Relaxed structures: Ti

The outermost plane of Ti on both faces of a (0001) film of Ti was replaced by Co, Nb or Ag. The film has 6 atoms in its cell. They relaxed, at the in-plane lattice that an earlier step gave it.

A (0001) film of Ti, about 14 Å thick, relaxed in PBE (VASP):
6
Lattice="2.9338 0 0 -1.4669 2.5408 0 0 0 24.6142" pbc="T T F"
Ti 1.467 0.847 6.611
Ti 0 1.694 8.772
Ti 1.467 0.847 11.164
Ti 0 1.694 13.451
Ti 1.467 0.847 15.842
Ti 0 1.694 18.003

A (0001) film of Ti, about 14 Å thick, with Co for the outermost Ti, spin-polarized, relaxed in PBE (VASP):
6
Lattice="2.9338 0 0 -1.4669 2.5408 0 0 0 24.3955" pbc="T T F"
Co 1.467 0.847 6.966
Ti 0 1.694 8.659
Ti 1.467 0.847 11.038
Ti 0 1.694 13.358
Ti 1.467 0.847 15.736
Co 0 1.694 17.43

A (0001) film of Ti, about 14 Å thick, with Nb for the outermost Ti, relaxed in PBE (VASP):
6
Lattice="2.9338 0 0 -1.4669 2.5408 0 0 0 24.3955" pbc="T T F"
Nb 1.467 0.847 6.318
Ti 0 1.694 8.684
Ti 1.467 0.847 10.998
Ti 0 1.694 13.397
Ti 1.467 0.847 15.712
Nb 0 1.694 18.078

A (0001) film of Ti, about 14 Å thick, with Ag for the outermost Ti, relaxed in PBE (VASP):
6
Lattice="2.9338 0 0 -1.4669 2.5408 0 0 0 24.3955" pbc="T T F"
Ag 1.467 0.847 6.447
Ti 0 1.694 8.768
Ti 1.467 0.847 11.011
Ti 0 1.694 13.385
Ti 1.467 0.847 15.628
Ag 0 1.694 17.948
